Relaxed structures: CdScInO4

One point defect at a time was put into CdScInO4: Cd vacancy; In vacancy; Sc interstitial. The perfect cell has 28 atoms. Its lattice was held, and the atoms relaxed.

A neutral Cd vacancy in CdScInO4 (R3m), 28-atom cell, spin-polarized, relaxed in PBE:
{"group": "R3m", "cell": {"a": 6.977, "c": 28.193}, "sites": [["Cd", "9b", 0.005, 0.5025, 0.7751], ["In", "3a", 0, 0, 0.9947], ["In", "9b", 0.1675, 0.335, 0.3282], ["O", "3a", 0, 0, 0.1415], ["O", "3a", 0, 0, 0.2928], ["O", "3a", 0, 0, 0.6936], ["O", "3a", 0, 0, 0.8797], ["O", "9b", 0.0014, 0.5007, 0.698], ["O", "9b", 0.0015, 0.5008, 0.885], ["O", "9b", 0.0267, 0.5134, 0.1416], ["O", "9b", 0.17, 0.3401, 0.6242], ["Sc", "3a", 0, 0, 0.2172], ["Sc", "9b", 0.001, 0.5005, 0.216]]}

A neutral In vacancy in CdScInO4 (R3m), 28-atom cell, spin-polarized, relaxed in PBE:
{"group": "R3m", "cell": {"a": 6.977, "c": 28.193}, "sites": [["Cd", "3a", 0, 0, 0.7764], ["Cd", "9b", 0.1676, 0.3353, 0.1104], ["In", "9b", 0.1679, 0.3358, 0.3267], ["O", "3a", 0, 0, 0.1382], ["O", "3a", 0, 0, 0.2883], ["O", "3a", 0, 0, 0.7003], ["O", "3a", 0, 0, 0.8848], ["O", "9b", 0.0019, 0.5009, 0.8802], ["O", "9b", 0.0367, 0.5183, 0.2899], ["O", "9b", 0.1678, 0.3357, 0.4746], ["O", "9b", 0.1948, 0.3895, 0.035], ["Sc", "3a", 0, 0, 0.2152], ["Sc", "9b", 0.0005, 0.5002, 0.2174]]}

A neutral Sc interstitial in CdScInO4 (R3m), 28-atom cell, relaxed in PBE:
29
Lattice="-6.9769 0 0 -3.4885 -6.0422 0 -3.4885 -2.0141 9.3976" pbc="T T T"
In -6.969 -5.975 0.237
In -3.481 -5.876 0.257
In -8.627 -3 0.398
In -5.312 -3 0.398
O -6.969 -1.77 1.08
O -3.481 -1.96 1.167
O -8.731 -5.058 1.266
O -5.208 -5.058 1.266
O -8.581 -2.92 2.955
O -5.357 -2.92 2.955
Sc -3.481 -2.078 3.173
O -10.458 -6.055 3.373
Sc -6.969 -1.94 3.404
O -6.969 -6.021 3.507
Sc -8.842 -4.857 3.571
Sc -5.096 -4.857 3.571
O -3.481 -3.777 4.343
O -6.969 -2.102 5.533
Cd -6.969 -6.545 5.74
O -8.445 -4.887 5.856
O -5.494 -4.887 5.856
Cd -9.051 -2.69 6.186
Cd -4.888 -2.69 6.186
Cd -10.458 -5.983 6.424
Sc -6.969 -4.277 7.36
O -8.451 -3.169 8.358
O -5.487 -3.169 8.358
O -6.969 -5.924 8.525
O -10.458 -6.008 8.654
